Relaxed structures: Al4PAs3

Biaxial strain was applied to Al4PAs3 in the (001) plane. Positive strain is tensile. The atoms and the rest of the lattice relaxed, so that the only stress is the imposed one.

Al4PAs3 (Amm2), -0.8% biaxial strain in the (001) plane, relaxed in PBEsol (GPAW):
{"group": "Amm2", "cell": {"a": 3.953, "b": 7.902, "c": 11.345}, "sites": [["Al", "2b", 0.5, 0, 0.5004], ["Al", "2b", 0.5, 0, 0.9953], ["Al", "4d", 0, 0.2449, 0.7521], ["As", "2a", 0, 0, 0.3747], ["As", "4e", 0.5, 0.2491, 0.1251], ["P", "2a", 0, 0, 0.8752]]}

Al4PAs3 (Amm2), -1.6% biaxial strain in the (001) plane, relaxed in PBEsol (GPAW):
{"group": "Amm2", "cell": {"a": 3.921, "b": 7.838, "c": 11.434}, "sites": [["Al", "2b", 0.5, 0, 0.5005], ["Al", "2b", 0.5, 0, 0.9952], ["Al", "4d", 0, 0.245, 0.7521], ["As", "2a", 0, 0, 0.3747], ["As", "4e", 0.5, 0.249, 0.1251], ["P", "2a", 0, 0, 0.8752]]}

Al4PAs3 (Amm2), -2.4% biaxial strain in the (001) plane, relaxed in PBEsol (GPAW):
{"group": "Amm2", "cell": {"a": 3.889, "b": 7.775, "c": 11.521}, "sites": [["Al", "2b", 0.5, 0, 0.5005], ["Al", "2b", 0.5, 0, 0.9952], ["Al", "4d", 0, 0.245, 0.7521], ["As", "2a", 0, 0, 0.3747], ["As", "4e", 0.5, 0.2489, 0.1251], ["P", "2a", 0, 0, 0.8752]]}

Al4PAs3 (Amm2), -2.4% biaxial strain in the (001) plane, other dimensions held, relaxed in PBEsol (GPAW):
{"group": "Amm2", "cell": {"a": 3.889, "b": 7.775, "c": 11.254}, "sites": [["Al", "2b", 0.5, 0, 0.5005], ["Al", "2b", 0.5, 0, 0.9951], ["Al", "4d", 0, 0.2449, 0.7521], ["As", "2a", 0, 0, 0.3746], ["As", "4e", 0.5, 0.2488, 0.1251], ["P", "2a", 0, 0, 0.8753]]}
